Relaxed structures: WMoO6

Hydrostatic pressure was applied to WMoO6. The atoms and the lattice relaxed at each pressure.

WMoO6 (Cmm2), at 3 GPa, relaxed in PBE (VASP):
{"group": "Cmm2", "cell": {"a": 10.741, "b": 10.764, "c": 3.903}, "sites": [["Mo", "4d", 0.2277, 0.5, 0.065], ["O", "4d", 0.2431, 0.5, 0.5078], ["O", "4e", 0, 0.2445, 0.4868], ["O", "8f", 0.1214, 0.3734, 0.0047], ["O", "8f", 0.1284, 0.1213, 0.9932], ["W", "4e", 0, 0.2286, 0.9446]]}

WMoO6 (Cmm2), at 6 GPa, relaxed in PBE (VASP):
{"group": "Cmm2", "cell": {"a": 10.683, "b": 10.706, "c": 3.872}, "sites": [["Mo", "4d", 0.2277, 0.5, 0.0653], ["O", "4d", 0.243, 0.5, 0.5115], ["O", "4e", 0, 0.2443, 0.4835], ["O", "8f", 0.121, 0.3729, 0.0042], ["O", "8f", 0.129, 0.1207, 0.9931], ["W", "4e", 0, 0.2284, 0.945]]}

WMoO6 (Cmm2), at 9 GPa, relaxed in PBE (VASP):
{"group": "Cmm2", "cell": {"a": 10.624, "b": 10.646, "c": 3.85}, "sites": [["Mo", "4d", 0.2276, 0.5, 0.0667], ["O", "4d", 0.2425, 0.5, 0.5149], ["O", "4e", 0, 0.2439, 0.4806], ["O", "8f", 0.1206, 0.3723, 0.0038], ["O", "8f", 0.1296, 0.1202, 0.9931], ["W", "4e", 0, 0.2283, 0.9441]]}
